Relaxed structures: Mg2Pb

In Mg2Pb, one Mg atom in 16 was replaced by Cu, Ag or Au. All runs used one cell of 24 atoms, in which the atoms and the lattice relaxed.

Mg2Pb (Fm-3m), relaxed in TPSS (VASP):
{"group": "Fm-3m", "cell": {"a": 6.908}, "sites": [["Mg", "8c", 0.25, 0.25, 0.25], ["Pb", "4a", 0, 0, 0]]}

Mg2Pb (Fm-3m), relaxed in TM (VASP):
{"group": "Fm-3m", "cell": {"a": 6.805}, "sites": [["Mg", "8c", 0.25, 0.25, 0.25], ["Pb", "4a", 0, 0, 0]]}

Cu substituting for Mg in Mg2Pb (Fm-3m), 1 in 16, relaxed in PBEsol (Quantum ESPRESSO):
{"group": "F-43m", "cell": {"a": 13.569}, "sites": [["Cu", "4d", 0.25, 0.25, 0.75], ["Mg", "4a", 0, 0, 0], ["Mg", "4b", 0, 0, 0.5], ["Mg", "4c", 0.25, 0.25, 0.25], ["Mg", "24f", 0, 0, 0.2519], ["Mg", "24g", 0.004, 0.25, 0.75], ["Pb", "16e", 0.1253, 0.1253, 0.1253], ["Pb", "16e", 0.1284, 0.1284, 0.6284]]}

Cu substituting for Mg in Mg2Pb (Fm-3m), 1 in 16, relaxed in TPSS (VASP):
{"group": "F-43m", "cell": {"a": 13.731}, "sites": [["Cu", "4d", 0.25, 0.25, 0.75], ["Mg", "4a", 0, 0, 0], ["Mg", "4b", 0, 0, 0.5], ["Mg", "4c", 0.25, 0.25, 0.25], ["Mg", "24f", 0, 0, 0.2521], ["Mg", "24g", 0.0041, 0.25, 0.75], ["Pb", "16e", 0.1253, 0.1253, 0.1253], ["Pb", "16e", 0.1283, 0.1283, 0.6283]]}

Cu substituting for Mg in Mg2Pb (Fm-3m), 1 in 16, relaxed in TM (VASP):
{"group": "F-43m", "cell": {"a": 13.528}, "sites": [["Cu", "4d", 0.25, 0.25, 0.75], ["Mg", "4a", 0, 0, 0], ["Mg", "4b", 0, 0, 0.5], ["Mg", "4c", 0.25, 0.25, 0.25], ["Mg", "24f", 0, 0, 0.2524], ["Mg", "24g", 0.0033, 0.25, 0.75], ["Pb", "16e", 0.1252, 0.1252, 0.1252], ["Pb", "16e", 0.1286, 0.1286, 0.6286]]}

Ag substituting for Mg in Mg2Pb (Fm-3m), 1 in 16, relaxed in r2SCAN (VASP):
{"group": "F-43m", "cell": {"a": 13.627}, "sites": [["Ag", "4d", 0.25, 0.25, 0.75], ["Mg", "4a", 0, 0, 0], ["Mg", "4b", 0, 0, 0.5], ["Mg", "4c", 0.25, 0.25, 0.25], ["Mg", "24f", 0, 0, 0.2504], ["Mg", "24g", 0.0058, 0.25, 0.75], ["Pb", "16e", 0.1241, 0.1241, 0.6241], ["Pb", "16e", 0.1255, 0.1255, 0.1255]]}

Ag substituting for Mg in Mg2Pb (Fm-3m), 1 in 16, relaxed in PBEsol (Quantum ESPRESSO):
{"group": "F-43m", "cell": {"a": 13.62}, "sites": [["Ag", "4d", 0.25, 0.25, 0.75], ["Mg", "4a", 0, 0, 0], ["Mg", "4b", 0, 0, 0.5], ["Mg", "4c", 0.25, 0.25, 0.25], ["Mg", "24f", 0, 0, 0.2504], ["Mg", "24g", 0.006, 0.25, 0.75], ["Pb", "16e", 0.1246, 0.1246, 0.6246], ["Pb", "16e", 0.1256, 0.1256, 0.1256]]}

Ag substituting for Mg in Mg2Pb (Fm-3m), 1 in 16, relaxed in TPSS (VASP):
{"group": "F-43m", "cell": {"a": 13.785}, "sites": [["Ag", "4d", 0.25, 0.25, 0.75], ["Mg", "4a", 0, 0, 0], ["Mg", "4b", 0, 0, 0.5], ["Mg", "4c", 0.25, 0.25, 0.25], ["Mg", "24f", 0, 0, 0.2504], ["Mg", "24g", 0.0062, 0.25, 0.75], ["Pb", "16e", 0.1246, 0.1246, 0.6246], ["Pb", "16e", 0.1257, 0.1257, 0.1257]]}

Ag substituting for Mg in Mg2Pb (Fm-3m), 1 in 16, relaxed in TM (VASP):
{"group": "F-43m", "cell": {"a": 13.584}, "sites": [["Ag", "4d", 0.25, 0.25, 0.75], ["Mg", "4a", 0, 0, 0], ["Mg", "4b", 0, 0, 0.5], ["Mg", "4c", 0.25, 0.25, 0.25], ["Mg", "24f", 0, 0, 0.2505], ["Mg", "24g", 0.0055, 0.25, 0.75], ["Pb", "16e", 0.1245, 0.1245, 0.6245], ["Pb", "16e", 0.1256, 0.1256, 0.1256]]}

Au substituting for Mg in Mg2Pb (Fm-3m), 1 in 16, relaxed in r2SCAN (VASP):
{"group": "R3m", "cell": {"a": 9.643, "c": 23.671}, "sites": [["Au", "3a", 0, 0, 0.6638], ["Mg", "3a", 0, 0, 0.122], ["Mg", "3a", 0, 0, 0.3843], ["Mg", "3a", 0, 0, 0.8714], ["Mg", "9b", 0.004, 0.502, 0.6218], ["Mg", "9b", 0.0082, 0.5041, 0.1249], ["Mg", "9b", 0.0118, 0.5059, 0.3707], ["Mg", "9b", 0.1667, 0.3334, 0.2085], ["Pb", "3a", 0, 0, 0.5088], ["Pb", "3a", 0, 0, 0.9981], ["Pb", "9b", 0.0146, 0.5073, 0.9987], ["Pb", "9b", 0.1671, 0.3341, 0.8299]]}

Au substituting for Mg in Mg2Pb (Fm-3m), 1 in 16, relaxed in PBEsol (Quantum ESPRESSO):
{"group": "R3m", "cell": {"a": 9.658, "c": 23.49}, "sites": [["Au", "3a", 0, 0, 0.3439], ["Mg", "3a", 0, 0, 0.1292], ["Mg", "3a", 0, 0, 0.6125], ["Mg", "3a", 0, 0, 0.8795], ["Mg", "9b", 0.1683, 0.3367, 0.7115], ["Mg", "9b", 0.17, 0.3399, 0.4582], ["Mg", "9b", 0.172, 0.3441, 0.2069], ["Mg", "9b", 0.1742, 0.3484, 0.9643], ["Pb", "3a", 0, 0, 0.0029], ["Pb", "3a", 0, 0, 0.4828], ["Pb", "9b", 0.0008, 0.5004, 0.5046], ["Pb", "9b", 0.1746, 0.3492, 0.3338]]}

Au substituting for Mg in Mg2Pb (Fm-3m), 1 in 16, relaxed in TPSS (VASP):
{"group": "R3m", "cell": {"a": 9.771, "c": 23.805}, "sites": [["Au", "3a", 0, 0, 0.3336], ["Mg", "3a", 0, 0, 0.1312], ["Mg", "3a", 0, 0, 0.6097], ["Mg", "3a", 0, 0, 0.881], ["Mg", "9b", 0.1682, 0.3363, 0.7128], ["Mg", "9b", 0.1713, 0.3426, 0.4589], ["Mg", "9b", 0.1732, 0.3464, 0.9651], ["Mg", "9b", 0.1734, 0.3468, 0.2068], ["Pb", "3a", 0, 0, 0.0048], ["Pb", "3a", 0, 0, 0.4785], ["Pb", "9b", 0.0011, 0.5005, 0.5058], ["Pb", "9b", 0.1757, 0.3514, 0.334]]}

Au substituting for Mg in Mg2Pb (Fm-3m), 1 in 16, relaxed in TM (VASP):
{"group": "R3m", "cell": {"a": 9.636, "c": 23.388}, "sites": [["Au", "3a", 0, 0, 0.3379], ["Mg", "3a", 0, 0, 0.1313], ["Mg", "3a", 0, 0, 0.6091], ["Mg", "3a", 0, 0, 0.881], ["Mg", "9b", 0.1678, 0.3357, 0.7129], ["Mg", "9b", 0.1722, 0.3443, 0.9656], ["Mg", "9b", 0.1725, 0.3451, 0.4588], ["Mg", "9b", 0.174, 0.348, 0.2058], ["Pb", "3a", 0, 0, 0.0051], ["Pb", "3a", 0, 0, 0.4763], ["Pb", "9b", 0.0008, 0.5004, 0.5062], ["Pb", "9b", 0.1758, 0.3515, 0.3333]]}
